Computed properties of ScNiSi (P-62m)

This crystal was built from ScNiAl (P-62m) by replacing Al by Si.

How was it computed?
Structure relaxed by r2SCAN in a DFT program. Also run on that structure: the hybrid HSE06. Relaxed separately: PBEsol.

Computing times, on virtual CPUs of a shared AMD EPYC server
Method | k-points | One run
r2SCAN | 6×6×10 | 55 s on 1 CPU
PBEsol | 6×6×10 | 32 s on 1 CPU
r2SCAN+rVV10 | 6×6×10 | 48 s on 1 CPU
HSE06 | 6×6×10 | 80 s on 6 CPUs
HSE12s | 6×6×10 | 99 s on 6 CPUs
PBEsol+DMFT (w2dynamics) | 12×8×8 | not given
One run is the wall time to compute the 9-atom cell from scratch, at fixed geometry with those k-points, plus any analysis of its bands, orbitals and charges, which differs between methods. DMFT's k-points and times are for primitive cells, which can have fewer atoms, and one run covers its bands and all the iterations of its loop.

The properties listed below are for a state with no moment on Ni. The resistivity is only the part that phonons cause in a perfect, ordered crystal, by the Boltzmann equation with harmonic phonons and no thermal expansion. In tests, half of 74 compounds measured 1.1 to 2 times r2SCAN's value, or 1.2 to 2.1 times PBEsol's, in part from their defects. A quarter measured more, carbides often several times as much, and a few about a third less than was computed. The mean over directions is the inverse of the mean conductivity, and is near a polycrystal's value. HSE06 tends to make a metal's bands too wide and its moments too large, so a GGA is often nearer to measurement. The density of states is a broadened average over interpolated bands, and can be 20% or more from the value at the Fermi level itself.

What does the calculation predict?
Property | r2SCAN | HSE06 | PBEsol
Formation energy (eV/atom) | −0.811 | n/a | −0.860
Volume per atom (Å³) | 14.46 | n/a | 14.22
Resistivity from phonons at 300 K (mean over directions), in μΩ cm | 25.9 | n/a | 25.7
Bulk modulus (GPa) | n/a | n/a | 146
Density of states at E_F (states/eV per atom) | 0.35 | 0.26 | 0.37

It has no band gap in r2SCAN, and the states at the Fermi level are mainly Sc d and Ni d. It has none in HSE06 or HSE12s either. Dynamical mean-field theory (PBEsol+DMFT in w2dynamics; U = 8.5 eV and J = 0.93 eV on Ni d) describes the paramagnet at 600 K. Such results depend on U and J. The paramagnet is a Fermi liquid. It has a mass enhancement of 1.1 and no large unscreened d moment.

What has been measured?
A sample of this composition has been made, with a cell that fits Pnma (Landrum et al., 1998).

What is known of its stability?
At 0 K, r2SCAN finds no imaginary vibration in a supercell of 144 atoms.

Where are the atoms?
The crystal is hexagonal, P-62m (No. 189), with a = 6.482 Å, c = 3.575 Å. Its sites are Si 3g (0, 0.7519, 1/2); Sc 3f (0, 0.4102, 0); Ni 1a (0, 0, 0), 2d (1/3, 2/3, 1/2).